Relaxed structures: HfZr2CN2

Films of HfZr2CN2 with (110) faces were cut to different thicknesses. Each has the bulk's composition, and bare surfaces. Indices refer to the conventional cell of the ordered crystal (I4/mmm). The in-plane lattice was held at the bulk's, and all atoms relaxed.

HfZr2CN2 (I4/mmm), relaxed in r2SCAN:
{"group": "I4/mmm", "cell": {"a": 3.252, "c": 13.862}, "sites": [["C", "2a", 0, 0, 0], ["Hf", "2b", 0, 0, 0.5], ["N", "4e", 0, 0, 0.3331], ["Zr", "4e", 0, 0, 0.1642]]}

HfZr2CN2 (I4/mmm), relaxed in r2SCAN+D3(BJ):
{"group": "I4/mmm", "cell": {"a": 3.242, "c": 13.814}, "sites": [["C", "2a", 0, 0, 0], ["Hf", "2b", 0, 0, 0.5], ["N", "4e", 0, 0, 0.3332], ["Zr", "4e", 0, 0, 0.1643]]}

The (110) surface of HfZr2CN2 (I4/mmm), 4.6 Å film, relaxed in r2SCAN:
12
Lattice="7.3024 0.002 0 -1.4496 4.3649 0 0 0 15.2839" pbc="T T F"
N 2.173 0.722 6.531
C -0.725 2.182 6.46
N 3.679 3.645 6.531
Hf 0 0 6.582
Zr 4.412 1.465 6.57
Zr 1.441 2.902 6.57
Zr 2.166 0.719 8.714
Hf -0.725 2.182 8.702
Zr 3.687 3.648 8.714
C 0 0 8.824
N 4.404 1.463 8.753
N 1.449 2.904 8.753

The (110) surface of HfZr2CN2 (I4/mmm), 4.6 Å film, relaxed in PBEsol:
12
Lattice="7.2463 0 0 -1.4396 4.3349 0 0 0 15.2839" pbc="T T F"
N 2.158 0.717 6.522
C -0.72 2.167 6.465
N 3.649 3.618 6.522
Hf 0 0 6.588
Zr 4.37 1.451 6.582
Zr 1.437 2.884 6.582
Zr 2.157 0.716 8.702
Hf -0.72 2.167 8.696
Zr 3.65 3.619 8.702
C 0 0 8.819
N 4.369 1.451 8.762
N 1.438 2.884 8.762

The (110) surface of HfZr2CN2 (I4/mmm), 4.6 Å film, relaxed in r2SCAN+D3(BJ):
12
Lattice="7.2777 0.0016 0 -1.4449 4.3509 0 0 0 15.2839" pbc="T T F"
N 2.167 0.72 6.528
C -0.722 2.175 6.459
N 3.666 3.633 6.528
Hf 0 0 6.58
Zr 4.395 1.46 6.567
Zr 1.438 2.893 6.567
Zr 2.16 0.717 8.717
Hf -0.722 2.175 8.704
Zr 3.672 3.635 8.717
C 0 0 8.825
N 4.388 1.457 8.756
N 1.444 2.895 8.756

The (110) surface of HfZr2CN2 (I4/mmm), 6.9 Å film, relaxed in r2SCAN:
18
Lattice="7.3024 0.002 0 -1.4496 4.3649 0 0 0 17.5677" pbc="T T F"
N 2.166 0.719 6.455
C -0.725 2.182 6.452
N 3.687 3.648 6.455
Hf 0 0 6.583
Zr 4.406 1.463 6.609
Zr 1.447 2.904 6.609
C 0 0 8.784
Zr 2.185 0.726 8.784
N 4.4 1.461 8.784
Hf -0.725 2.182 8.784
N 1.453 2.906 8.784
Zr 3.668 3.641 8.784
Hf 0 0 10.985
Zr 4.406 1.463 10.958
Zr 1.447 2.904 10.958
N 2.166 0.719 11.113
C -0.725 2.182 11.116
N 3.687 3.648 11.113

The (110) surface of HfZr2CN2 (I4/mmm), 6.9 Å film, relaxed in PBEsol:
18
Lattice="7.2463 0 0 -1.4396 4.3349 0 0 0 17.5677" pbc="T T F"
N 2.151 0.714 6.466
C -0.72 2.167 6.469
N 3.656 3.621 6.466
Hf 0 0 6.594
Zr 4.363 1.449 6.626
Zr 1.443 2.886 6.626
C 0 0 8.784
Zr 2.172 0.721 8.784
N 4.366 1.45 8.784
Hf -0.72 2.167 8.784
N 1.441 2.885 8.784
Zr 3.635 3.614 8.784
Zr 4.363 1.449 10.942
Zr 1.443 2.886 10.942
Hf 0 0 10.973
N 2.151 0.714 11.102
C -0.72 2.167 11.099
N 3.656 3.621 11.102

The (110) surface of HfZr2CN2 (I4/mmm), 6.9 Å film, relaxed in r2SCAN+D3(BJ):
18
Lattice="7.2777 0.0016 0 -1.4449 4.3509 0 0 0 17.5677" pbc="T T F"
N 2.161 0.718 6.454
C -0.722 2.175 6.45
N 3.672 3.635 6.454
Hf 0 0 6.582
Zr 4.389 1.458 6.609
Zr 1.444 2.895 6.609
C 0 0 8.784
Zr 2.177 0.723 8.784
N 4.384 1.456 8.784
Hf -0.722 2.175 8.784
N 1.449 2.897 8.784
Zr 3.656 3.63 8.784
Hf 0 0 10.985
Zr 4.389 1.458 10.958
Zr 1.444 2.895 10.958
N 2.161 0.718 11.114
C -0.722 2.175 11.118
N 3.672 3.635 11.114

The (110) surface of HfZr2CN2 (I4/mmm), 9.1 Å film, relaxed in r2SCAN:
24
Lattice="7.3024 0.002 0 -1.4496 4.3649 0 0 0 19.8516" pbc="T T F"
C -0.725 2.182 6.424
N 2.188 0.727 6.5
N 3.665 3.64 6.5
Hf 0 0 6.578
Zr 4.411 1.465 6.588
Zr 1.441 2.902 6.588
C 0 0 8.723
N 4.383 1.456 8.689
N 1.47 2.911 8.689
Zr 2.152 0.715 8.839
Hf -0.725 2.182 8.819
Zr 3.7 3.652 8.839
Hf 0 0 11.033
Zr 4.425 1.47 11.013
Zr 1.428 2.897 11.013
C -0.725 2.182 11.129
N 2.195 0.729 11.162
N 3.658 3.638 11.162
Zr 2.166 0.719 13.264
Hf -0.725 2.182 13.273
Zr 3.687 3.647 13.264
C 0 0 13.428
N 4.39 1.458 13.352
N 1.463 2.909 13.352

The (110) surface of HfZr2CN2 (I4/mmm), 9.1 Å film, relaxed in PBEsol:
24
Lattice="7.2463 0 0 -1.4396 4.3349 0 0 0 19.8516" pbc="T T F"
N 2.168 0.72 6.515
C -0.72 2.167 6.452
N 3.638 3.615 6.515
Hf 0 0 6.599
Zr 4.368 1.451 6.616
Zr 1.438 2.884 6.616
C 0 0 8.742
N 4.352 1.445 8.715
N 1.455 2.89 8.715
Zr 2.145 0.713 8.842
Hf -0.72 2.167 8.819
Zr 3.661 3.622 8.842
Hf 0 0 11.032
Zr 4.381 1.455 11.009
Zr 1.426 2.88 11.009
N 2.174 0.722 11.137
C -0.72 2.167 11.109
N 3.632 3.613 11.137
Zr 2.158 0.717 13.236
Zr 3.648 3.618 13.236
N 4.358 1.447 13.337
Hf -0.72 2.167 13.253
N 1.448 2.888 13.337
C 0 0 13.4

The (110) surface of HfZr2CN2 (I4/mmm), 9.1 Å film, relaxed in r2SCAN+D3(BJ):
24
Lattice="7.2777 0.0016 0 -1.4449 4.3509 0 0 0 19.8516" pbc="T T F"
C -0.722 2.175 6.424
N 2.18 0.724 6.501
N 3.652 3.628 6.501
Hf 0 0 6.58
Zr 4.394 1.459 6.591
Zr 1.438 2.893 6.591
C 0 0 8.725
N 4.368 1.451 8.692
N 1.464 2.902 8.692
Zr 2.147 0.713 8.841
Hf -0.722 2.175 8.821
Zr 3.685 3.639 8.841
Hf 0 0 11.031
Zr 4.408 1.464 11.01
Zr 1.425 2.889 11.01
C -0.722 2.175 11.127
N 2.187 0.726 11.16
N 3.646 3.626 11.16
Zr 2.161 0.718 13.261
Hf -0.722 2.175 13.271
Zr 3.672 3.635 13.261
C 0 0 13.428
N 4.375 1.453 13.351
N 1.458 2.9 13.351
